Relaxed structures: Ag

Hydrostatic pressure was applied to Ag. The atoms and the lattice relaxed at each pressure.

Ag (Fm-3m), relaxed in vdW-DF (SIESTA):
{"group": "Fm-3m", "cell": {"a": 4.252}, "sites": [["Ag", "4a", 0, 0, 0]]}

Ag (Fm-3m), at 2.5 GPa, relaxed in PBE (VASP):
{"group": "Fm-3m", "cell": {"a": 4.112}, "sites": [["Ag", "4a", 0, 0, 0]]}

Ag (Fm-3m), at 2.5 GPa, relaxed in r2SCAN (VASP):
{"group": "Fm-3m", "cell": {"a": 4.076}, "sites": [["Ag", "4a", 0, 0, 0]]}

Ag (Fm-3m), at 2.5 GPa, relaxed in vdW-DF (SIESTA):
{"group": "Fm-3m", "cell": {"a": 4.209}, "sites": [["Ag", "4a", 0, 0, 0]]}

Ag (Fm-3m), at 5 GPa, relaxed in PBE (VASP):
{"group": "Fm-3m", "cell": {"a": 4.081}, "sites": [["Ag", "4a", 0, 0, 0]]}

Ag (Fm-3m), at 5 GPa, relaxed in r2SCAN (VASP):
{"group": "Fm-3m", "cell": {"a": 4.048}, "sites": [["Ag", "4a", 0, 0, 0]]}

Ag (Fm-3m), at 5 GPa, relaxed in vdW-DF (SIESTA):
{"group": "Fm-3m", "cell": {"a": 4.169}, "sites": [["Ag", "4a", 0, 0, 0]]}

Ag (Fm-3m), at 7.5 GPa, relaxed in PBE (VASP):
{"group": "Fm-3m", "cell": {"a": 4.053}, "sites": [["Ag", "4a", 0, 0, 0]]}

Ag (Fm-3m), at 7.5 GPa, relaxed in revPBE (GPAW):
{"group": "Fm-3m", "cell": {"a": 4.085}, "sites": [["Ag", "4a", 0, 0, 0]]}

Ag (Fm-3m), at 7.5 GPa, relaxed in r2SCAN (VASP):
{"group": "Fm-3m", "cell": {"a": 4.024}, "sites": [["Ag", "4a", 0, 0, 0]]}

Ag (Fm-3m), at 7.5 GPa, relaxed in vdW-DF (SIESTA):
{"group": "Fm-3m", "cell": {"a": 4.136}, "sites": [["Ag", "4a", 0, 0, 0]]}
